Relaxed structures: NbPtGa

In NbPtGa, every Nb atom was replaced by V or Ta. Each began in the structure of NbPtGa, and the atoms and the lattice relaxed within its symmetry.

NbPtGa (F-43m), relaxed in PBEsol (our DFT code):
{"group": "F-43m", "cell": {"a": 5.996}, "sites": [["Ga", "4b", 0, 0, 0.5], ["Nb", "4a", 0, 0, 0], ["Pt", "4c", 0.25, 0.25, 0.25]]}

NbPtGa (F-43m), relaxed in LDA (ABINIT):
{"group": "F-43m", "cell": {"a": 5.955}, "sites": [["Ga", "4b", 0, 0, 0.5], ["Nb", "4a", 0, 0, 0], ["Pt", "4c", 0.25, 0.25, 0.25]]}

NbPtGa (F-43m), relaxed in vdW-DF3-opt1 (Quantum ESPRESSO):
{"group": "F-43m", "cell": {"a": 6.012}, "sites": [["Ga", "4b", 0, 0, 0.5], ["Nb", "4a", 0, 0, 0], ["Pt", "4c", 0.25, 0.25, 0.25]]}

NbPtGa (F-43m), relaxed in SCAN (GPAW):
{"group": "F-43m", "cell": {"a": 5.975}, "sites": [["Ga", "4b", 0, 0, 0.5], ["Nb", "4a", 0, 0, 0], ["Pt", "4c", 0.25, 0.25, 0.25]]}

VPtGa (F-43m), relaxed in PBEsol (our DFT code):
{"group": "F-43m", "cell": {"a": 5.821}, "sites": [["Ga", "4b", 0, 0, 0.5], ["Pt", "4c", 0.25, 0.25, 0.25], ["V", "4a", 0, 0, 0]]}

VPtGa (F-43m), relaxed in LDA (ABINIT):
{"group": "F-43m", "cell": {"a": 5.771}, "sites": [["Ga", "4b", 0, 0, 0.5], ["Pt", "4c", 0.25, 0.25, 0.25], ["V", "4a", 0, 0, 0]]}

VPtGa (F-43m), relaxed in vdW-DF3-opt1 (Quantum ESPRESSO):
{"group": "F-43m", "cell": {"a": 5.832}, "sites": [["Ga", "4b", 0, 0, 0.5], ["Pt", "4c", 0.25, 0.25, 0.25], ["V", "4a", 0, 0, 0]]}

VPtGa (F-43m), relaxed in SCAN (GPAW):
{"group": "F-43m", "cell": {"a": 5.801}, "sites": [["Ga", "4b", 0, 0, 0.5], ["Pt", "4c", 0.25, 0.25, 0.25], ["V", "4a", 0, 0, 0]]}

TaPtGa (F-43m), relaxed in PBEsol (our DFT code):
{"group": "F-43m", "cell": {"a": 5.994}, "sites": [["Ga", "4b", 0, 0, 0.5], ["Pt", "4c", 0.25, 0.25, 0.25], ["Ta", "4a", 0, 0, 0]]}

TaPtGa (F-43m), relaxed in LDA (ABINIT):
{"group": "F-43m", "cell": {"a": 5.943}, "sites": [["Ga", "4b", 0, 0, 0.5], ["Pt", "4c", 0.25, 0.25, 0.25], ["Ta", "4a", 0, 0, 0]]}

TaPtGa (F-43m), relaxed in vdW-DF3-opt1 (Quantum ESPRESSO):
{"group": "F-43m", "cell": {"a": 6.008}, "sites": [["Ga", "4b", 0, 0, 0.5], ["Pt", "4c", 0.25, 0.25, 0.25], ["Ta", "4a", 0, 0, 0]]}

TaPtGa (F-43m), relaxed in SCAN (GPAW):
{"group": "F-43m", "cell": {"a": 5.963}, "sites": [["Ga", "4b", 0, 0, 0.5], ["Pt", "4c", 0.25, 0.25, 0.25], ["Ta", "4a", 0, 0, 0]]}

VPtGa (F-43m), held on the lattice of NbPtGa, relaxed in r2SCAN (our DFT code):
{"group": "F-43m", "cell": {"a": 6.027}, "sites": [["Ga", "4b", 0, 0, 0.5], ["Pt", "4c", 0.25, 0.25, 0.25], ["V", "4a", 0, 0, 0]]}

VPtGa (F-43m), held on the lattice of NbPtGa, relaxed in PBEsol (our DFT code):
{"group": "F-43m", "cell": {"a": 5.996}, "sites": [["Ga", "4b", 0, 0, 0.5], ["Pt", "4c", 0.25, 0.25, 0.25], ["V", "4a", 0, 0, 0]]}

VPtGa (F-43m), held on the lattice of NbPtGa, relaxed in LDA (ABINIT):
{"group": "F-43m", "cell": {"a": 5.954}, "sites": [["Ga", "4b", 0, 0, 0.5], ["Pt", "4c", 0.25, 0.25, 0.25], ["V", "4a", 0, 0, 0]]}

VPtGa (F-43m), held on the lattice of NbPtGa, relaxed in vdW-DF3-opt1 (Quantum ESPRESSO):
{"group": "F-43m", "cell": {"a": 6.012}, "sites": [["Ga", "4b", 0, 0, 0.5], ["Pt", "4c", 0.25, 0.25, 0.25], ["V", "4a", 0, 0, 0]]}

VPtGa (F-43m), held on the lattice of NbPtGa, relaxed in SCAN (GPAW):
{"group": "F-43m", "cell": {"a": 5.975}, "sites": [["Ga", "4b", 0, 0, 0.5], ["Pt", "4c", 0.25, 0.25, 0.25], ["V", "4a", 0, 0, 0]]}
